Relaxed structures: MgH2SeO5

One point defect at a time was put into MgH2SeO5: Se-on-Mg antisite; Mg-on-Se antisite. The perfect cell has 36 atoms. Its lattice was held, and the atoms relaxed.

MgH2SeO5 (C2/c), relaxed in PBE (VASP):
{"group": "C2/c", "cell": {"a": 6.995, "b": 8.3, "c": 7.755, "beta": 115.88}, "sites": [["H", "8f", 0.0839, 0.0525, 0.2048], ["Mg", "4d", 0.25, 0.25, 0.5], ["O", "4e", 0, 0.1247, 0.25], ["O", "8f", 0.0179, 0.3059, 0.5817], ["O", "8f", 0.2187, 0.4644, 0.3476], ["Se", "4e", 0, 0.4192, 0.75]]}

A neutral Se-on-Mg antisite in MgH2SeO5 (C2/c), 36-atom cell, relaxed in PBE (VASP):
{"group": "P-1", "cell": {"a": 6.995, "b": 8.118, "c": 8.118, "alpha": 61.48, "beta": 89.21, "gamma": 89.21}, "sites": [["H", "2i", 0.0191, 0.3449, 0.4522], ["H", "2i", 0.2291, 0.2932, 0.4116], ["H", "2i", 0.2598, 0.1394, 0.1206], ["H", "2i", 0.4761, 0.1128, 0.0681], ["Mg", "1b", 0, 0, 0.5], ["Mg", "2i", 0.2452, 0.2327, 0.7612], ["O", "2i", 0.0337, 0.7744, 0.1399], ["O", "2i", 0.0459, 0.165, 0.2158], ["O", "2i", 0.1231, 0.2483, 0.5064], ["O", "2i", 0.2037, 0.5318, 0.6213], ["O", "2i", 0.2153, 0.567, 0.9933], ["O", "2i", 0.2673, 0.9014, 0.4902], ["O", "2i", 0.2934, 0.9428, 0.8431], ["O", "2i", 0.3434, 0.1383, 0.0224], ["O", "2i", 0.4559, 0.3442, 0.2969], ["O", "2i", 0.4815, 0.715, 0.3504], ["Se", "1e", 0.5, 0.5, 0], ["Se", "2i", 0.1238, 0.7826, 0.9455], ["Se", "2i", 0.3709, 0.6996, 0.5387]]}

A neutral Mg-on-Se antisite in MgH2SeO5 (C2/c), 36-atom cell, spin-polarized, relaxed in PBE (VASP):
36
Lattice="-6.9947 0 -0.0127 0.0998 -4.1499 6.9769 0.0998 4.1499 6.9769" pbc="T T T"
O -5.572 -0.333 1.101
H -0.212 0.419 1.454
Se -4.403 0.662 1.79
O -0.936 0.993 1.826
H -1.673 0.39 2.15
O -3.172 -0.289 2.428
O -5.112 1.503 3.036
O -5.332 -1.784 3.768
O -0.493 0.375 4.47
H -1.805 -0.455 4.891
O -2.548 -1.075 5.228
Mg -6.046 -0.71 5.222
H -3.291 -0.455 5.565
O -4.603 0.375 5.986
O -3.193 2.691 6.445
O -6.759 -1.784 6.675
Mg -1.72 -2.068 7.026
Mg -5.06 2.094 6.978
O 0.016 1.503 7.42
O -3.635 -2.479 7.633
O -1.925 -0.289 8.028
H -3.424 0.39 8.306
O -4.16 0.993 8.629
Se -0.694 0.662 8.666
H -4.884 0.419 9.002
O -6.52 -0.333 9.342
O -1.362 1.671 9.8
Mg -3.276 2.082 10.407
Mg 0.064 -2.056 10.455
O -1.803 -1.459 10.987
O -3.675 0.395 11.537
H -5.223 -0.431 11.857
O -5.946 -1.033 12.199
Se -2.448 -0.548 12.205
H -6.668 -0.431 12.54
O -1.221 0.395 12.873
